Relaxed structures: Zr2N2O

One point defect at a time was put into Zr2N2O: O vacancy; Zr vacancy (4-fold site). The perfect cell has 40 atoms. Its lattice was held, and the atoms relaxed.

A neutral O vacancy in Zr2N2O (P21/m), 40-atom cell, relaxed in PBE:
39
Lattice="6.955 4.3218 0 -6.955 4.3218 0 0 -2.707 8.6003" pbc="T T T"
N 0.959 1.053 0.902
Zr -2.608 3.204 0.946
Zr 0.855 3.214 0.88
Zr 4.347 3.221 0.947
N 0.779 5.375 0.902
N 4.347 5.372 0.886
Zr 0.883 7.536 0.88
N -2.608 5.372 1.13
N -4.369 3.212 2.139
N -0.847 3.212 2.139
N 2.621 3.242 2.15
N 6.073 3.242 2.15
Zr 2.514 1.025 2.633
Zr -0.775 5.347 2.633
Zr -0.899 1.025 2.836
Zr 2.638 5.347 2.836
O 0.851 1.475 3.736
O 0.887 5.796 3.736
O -2.608 1.486 3.809
O 2.88 0.496 4.668
O -1.142 4.818 4.668
O -0.842 0.133 4.885
O 2.58 4.454 4.885
Zr 0.969 0.602 5.686
Zr 0.77 4.924 5.686
Zr -2.608 0.545 5.838
Zr -2.608 4.793 6.089
N -6.065 2.657 6.423
N 0.849 2.657 6.423
N -2.608 2.637 6.55
N 4.347 2.687 6.498
Zr -0.877 -1.619 7.691
N 2.622 0.513 7.668
Zr -4.416 2.647 7.707
Zr -0.8 2.647 7.707
Zr 2.616 2.703 7.691
N -0.883 4.835 7.668
N -4.347 0.514 7.776
N -0.869 0.514 7.776

A neutral Zr vacancy (4-fold site) in Zr2N2O (P21/m), 40-atom cell, spin-polarized, relaxed in PBE:
39
Lattice="6.955 4.3218 0 -6.955 4.3218 0 0 -2.707 8.6003" pbc="T T T"
N 0.878 1.082 0.804
N 0.861 5.404 0.804
Zr -2.608 3.24 0.896
Zr 0.797 3.235 0.885
N -2.608 5.351 0.859
N 4.347 5.449 0.939
Zr 0.942 7.557 0.885
N -4.341 3.304 2.134
N -0.875 3.304 2.134
N 2.467 3.285 2.211
N 6.226 3.285 2.211
Zr -0.913 1.041 2.831
Zr 2.623 1.097 2.787
Zr -0.884 5.419 2.787
Zr 2.652 5.363 2.831
O 0.849 1.507 3.714
O 4.347 1.54 3.742
O 0.89 5.829 3.714
O -2.608 1.542 3.817
O 2.594 0.127 4.798
O -0.855 4.449 4.798
O -0.894 0.086 4.856
O 2.633 4.408 4.856
Zr -2.608 4.872 5.68
Zr -2.608 0.579 5.815
Zr 0.865 0.552 5.795
Zr 0.874 4.874 5.795
N -6.082 2.644 6.473
N 0.866 2.644 6.473
N 4.347 2.55 6.512
N -2.608 2.708 6.481
Zr -0.893 -1.711 7.738
N -4.298 0.521 7.746
N -0.918 0.521 7.746
N 2.295 0.523 7.661
Zr 2.632 2.61 7.738
Zr -4.312 2.769 7.741
Zr -0.905 2.769 7.741
N -0.556 4.844 7.661
